Relaxed structures: IrB3

One point defect at a time was put into IrB3: B vacancy (6-fold site); B vacancy (4-fold site); Ir vacancy. The perfect cell has 72 atoms. Its lattice was held, and the atoms relaxed.

IrB3 (P-6m2), relaxed in GAM (VASP):
{"group": "P-6m2", "cell": {"a": 2.879, "c": 4.607}, "sites": [["B", "1b", 0, 0, 0.5], ["B", "2h", "1/3", "2/3", 0.325], ["Ir", "1a", 0, 0, 0]]}

A neutral B vacancy (6-fold site) in IrB3 (P-6m2), 72-atom cell, relaxed in r2SCAN (our DFT code):
{"group": "P-6m2", "cell": {"a": 8.749, "c": 9.229}, "sites": [["B", "1b", 0, 0, 0.5], ["B", "1c", "1/3", "2/3", 0], ["B", "1d", "1/3", "2/3", 0.5], ["B", "1e", "2/3", "1/3", 0], ["B", "1f", "2/3", "1/3", 0.5], ["B", "6l", 0.3335, 0.0048, 0], ["B", "6m", 0.0016, 0.3346, 0.5], ["B", "6n", 0.11, 0.555, 0.4142], ["B", "6n", 0.11, 0.2201, 0.0901], ["B", "6n", 0.1109, 0.2218, 0.4142], ["B", "6n", 0.1109, 0.5555, 0.0866], ["B", "6n", 0.4443, 0.2221, 0.4131], ["B", "6n", 0.4456, 0.2228, 0.0855], ["Ir", "2g", 0, 0, 0.2388], ["Ir", "2h", "1/3", "2/3", 0.25], ["Ir", "2i", "2/3", "1/3", 0.2511], ["Ir", "12o", 0.0015, 0.3322, 0.2498]]}

A neutral B vacancy (6-fold site) in IrB3 (P-6m2), 72-atom cell, relaxed in PBEsol (our DFT code):
{"group": "P-6m2", "cell": {"a": 8.705, "c": 9.227}, "sites": [["B", "1b", 0, 0, 0.5], ["B", "1c", "1/3", "2/3", 0], ["B", "1d", "1/3", "2/3", 0.5], ["B", "1e", "2/3", "1/3", 0], ["B", "1f", "2/3", "1/3", 0.5], ["B", "6l", 0.333, 0.0044, 0], ["B", "6m", 0.0016, 0.3345, 0.5], ["B", "6n", 0.1098, 0.2197, 0.0903], ["B", "6n", 0.11, 0.555, 0.4138], ["B", "6n", 0.1108, 0.2216, 0.4138], ["B", "6n", 0.1108, 0.5554, 0.087], ["B", "6n", 0.4442, 0.2221, 0.4127], ["B", "6n", 0.4456, 0.2228, 0.086], ["Ir", "2g", 0, 0, 0.2401], ["Ir", "2h", "1/3", "2/3", 0.2501], ["Ir", "2i", "2/3", "1/3", 0.2509], ["Ir", "12o", 0.0013, 0.3322, 0.2498]]}

A neutral B vacancy (6-fold site) in IrB3 (P-6m2), 72-atom cell, relaxed in GAM (VASP):
{"group": "P-6m2", "cell": {"a": 8.636, "c": 9.214}, "sites": [["B", "1b", 0, 0, 0.5], ["B", "1c", "1/3", "2/3", 0], ["B", "1d", "1/3", "2/3", 0.5], ["B", "1e", "2/3", "1/3", 0], ["B", "1f", "2/3", "1/3", 0.5], ["B", "6l", 0.3334, 0.0033, 0], ["B", "6m", 0.0012, 0.3341, 0.5], ["B", "6n", 0.1102, 0.5551, 0.4126], ["B", "6n", 0.1104, 0.2207, 0.4123], ["B", "6n", 0.111, 0.5555, 0.088], ["B", "6n", 0.1123, 0.2246, 0.0908], ["B", "6n", 0.4444, 0.2222, 0.4117], ["B", "6n", 0.4455, 0.2228, 0.0871], ["Ir", "2g", 0, 0, 0.2421], ["Ir", "2h", "1/3", "2/3", 0.2504], ["Ir", "2i", "2/3", "1/3", 0.2507], ["Ir", "12o", 0.0005, 0.3324, 0.2502]]}

A neutral B vacancy (4-fold site) in IrB3 (P-6m2), 72-atom cell, relaxed in r2SCAN (our DFT code):
{"group": "P-6m2", "cell": {"a": 8.749, "c": 9.229}, "sites": [["B", "1a", 0, 0, 0], ["B", "2g", 0, 0, 0.4118], ["B", "2h", "1/3", "2/3", 0.0861], ["B", "2h", "1/3", "2/3", 0.4141], ["B", "2i", "2/3", "1/3", 0.0862], ["B", "2i", "2/3", "1/3", 0.4141], ["B", "3j", 0.2221, 0.1111, 0], ["B", "3j", 0.2223, 0.4447, 0], ["B", "3j", 0.5557, 0.1114, 0], ["B", "3k", 0.2223, 0.1112, 0.5], ["B", "3k", 0.2224, 0.4447, 0.5], ["B", "3k", 0.5561, 0.1122, 0.5], ["B", "12o", 0.3324, 0.0011, 0.0864], ["B", "12o", 0.3329, 0.0008, 0.4138], ["Ir", "6n", 0.2212, 0.1106, 0.2525], ["Ir", "6n", 0.2213, 0.4427, 0.249], ["Ir", "6n", 0.5548, 0.1096, 0.249]]}

A neutral B vacancy (4-fold site) in IrB3 (P-6m2), 72-atom cell, relaxed in PBEsol (our DFT code):
{"group": "P3m1", "cell": {"a": 8.705, "c": 9.227}, "sites": [["B", "1a", 0, 0, 0.2518], ["B", "1a", 0, 0, 0.6628], ["B", "1a", 0, 0, 0.8397], ["B", "1b", "1/3", "2/3", 0.1648], ["B", "1b", "1/3", "2/3", 0.3376], ["B", "1b", "1/3", "2/3", 0.665], ["B", "1b", "1/3", "2/3", 0.8375], ["B", "1c", "2/3", "1/3", 0.1647], ["B", "1c", "2/3", "1/3", 0.3377], ["B", "1c", "2/3", "1/3", 0.6649], ["B", "1c", "2/3", "1/3", 0.8375], ["B", "3d", 0.2223, 0.4446, 0.7512], ["B", "3d", 0.2223, 0.4447, 0.2512], ["B", "3d", 0.2223, 0.1112, 0.7512], ["B", "3d", 0.2238, 0.1119, 0.2512], ["B", "3d", 0.5557, 0.1114, 0.2512], ["B", "3d", 0.556, 0.112, 0.7512], ["B", "6e", 0.3326, 0.001, 0.1645], ["B", "6e", 0.3326, 0.001, 0.3379], ["B", "6e", 0.3329, 0.0009, 0.6647], ["B", "6e", 0.3329, 0.0009, 0.8377], ["Ir", "3d", 0.2197, 0.1099, 0.5025], ["Ir", "3d", 0.2197, 0.1099, 0.9999], ["Ir", "3d", 0.2213, 0.4426, 0.002], ["Ir", "3d", 0.2213, 0.4426, 0.5004], ["Ir", "3d", 0.5548, 0.1097, 0.002], ["Ir", "3d", 0.5548, 0.1097, 0.5004]]}

A neutral B vacancy (4-fold site) in IrB3 (P-6m2), 72-atom cell, relaxed in GAM (VASP):
{"group": "P-6m2", "cell": {"a": 8.636, "c": 9.214}, "sites": [["B", "1e", "2/3", "1/3", 0], ["B", "2g", 0, 0, 0.0874], ["B", "2g", 0, 0, 0.4126], ["B", "2h", "1/3", "2/3", 0.0876], ["B", "2h", "1/3", "2/3", 0.4125], ["B", "2i", "2/3", "1/3", 0.4108], ["B", "3j", 0.2219, 0.111, 0], ["B", "3j", 0.2224, 0.4448, 0], ["B", "3j", 0.5532, 0.1065, 0], ["B", "3k", 0.2223, 0.1111, 0.5], ["B", "3k", 0.2224, 0.4449, 0.5], ["B", "3k", 0.5558, 0.1116, 0.5], ["B", "12o", 0, 0.334, 0.0878], ["B", "12o", 0.3346, 0.0006, 0.4123], ["Ir", "6n", 0.2218, 0.4436, 0.2496], ["Ir", "6n", 0.2232, 0.1116, 0.2495], ["Ir", "6n", 0.5559, 0.1118, 0.2507]]}

A neutral Ir vacancy in IrB3 (P-6m2), 72-atom cell, relaxed in r2SCAN (our DFT code):
{"group": "P-6m2", "cell": {"a": 8.749, "c": 9.229}, "sites": [["B", "2g", 0, 0, 0.2435], ["B", "2h", "1/3", "2/3", 0.2491], ["B", "2i", "2/3", "1/3", 0.2496], ["B", "6n", 0.1082, 0.2165, 0.1632], ["B", "6n", 0.1107, 0.5553, 0.1634], ["B", "6n", 0.1113, 0.5557, 0.3351], ["B", "6n", 0.1114, 0.2228, 0.336], ["B", "6n", 0.4421, 0.2211, 0.1625], ["B", "6n", 0.4442, 0.2221, 0.3351], ["B", "12o", 0.0019, 0.3345, 0.2488], ["Ir", "1b", 0, 0, 0.5], ["Ir", "1c", "1/3", "2/3", 0], ["Ir", "1d", "1/3", "2/3", 0.5], ["Ir", "1e", "2/3", "1/3", 0], ["Ir", "1f", "2/3", "1/3", 0.5], ["Ir", "6l", 0.324, 0.0009, 0], ["Ir", "6m", 0.3326, 0.0002, 0.5]]}

A neutral Ir vacancy in IrB3 (P-6m2), 72-atom cell, relaxed in PBEsol (our DFT code):
{"group": "P-6m2", "cell": {"a": 8.705, "c": 9.227}, "sites": [["B", "2g", 0, 0, 0.245], ["B", "2h", "1/3", "2/3", 0.249], ["B", "2i", "2/3", "1/3", 0.2495], ["B", "6n", 0.1079, 0.2158, 0.1626], ["B", "6n", 0.1104, 0.5552, 0.1628], ["B", "6n", 0.1113, 0.5557, 0.3354], ["B", "6n", 0.1114, 0.2228, 0.3361], ["B", "6n", 0.4423, 0.2211, 0.1621], ["B", "6n", 0.4442, 0.2221, 0.3355], ["B", "12o", 0.0018, 0.3343, 0.2487], ["Ir", "1b", 0, 0, 0.5], ["Ir", "1c", "1/3", "2/3", 0], ["Ir", "1d", "1/3", "2/3", 0.5], ["Ir", "1e", "2/3", "1/3", 0], ["Ir", "1f", "2/3", "1/3", 0.5], ["Ir", "6l", 0.3242, 0.0007, 0], ["Ir", "6m", 0.3326, 0.0002, 0.5]]}

A neutral Ir vacancy in IrB3 (P-6m2), 72-atom cell, relaxed in GAM (VASP):
{"group": "P-6m2", "cell": {"a": 8.636, "c": 9.214}, "sites": [["B", "2g", 0, 0, 0.2458], ["B", "2h", "1/3", "2/3", 0.2494], ["B", "2i", "2/3", "1/3", 0.2495], ["B", "6n", 0.109, 0.218, 0.1622], ["B", "6n", 0.1104, 0.5552, 0.1618], ["B", "6n", 0.1111, 0.5555, 0.3367], ["B", "6n", 0.1112, 0.2225, 0.3374], ["B", "6n", 0.4424, 0.2212, 0.1612], ["B", "6n", 0.4442, 0.2221, 0.3366], ["B", "12o", 0.0016, 0.3338, 0.2489], ["Ir", "1b", 0, 0, 0.5], ["Ir", "1c", "1/3", "2/3", 0], ["Ir", "1d", "1/3", "2/3", 0.5], ["Ir", "1e", "2/3", "1/3", 0], ["Ir", "1f", "2/3", "1/3", 0.5], ["Ir", "6l", 0.3272, 0.0002, 0], ["Ir", "6m", 0.3328, 0, 0.5]]}
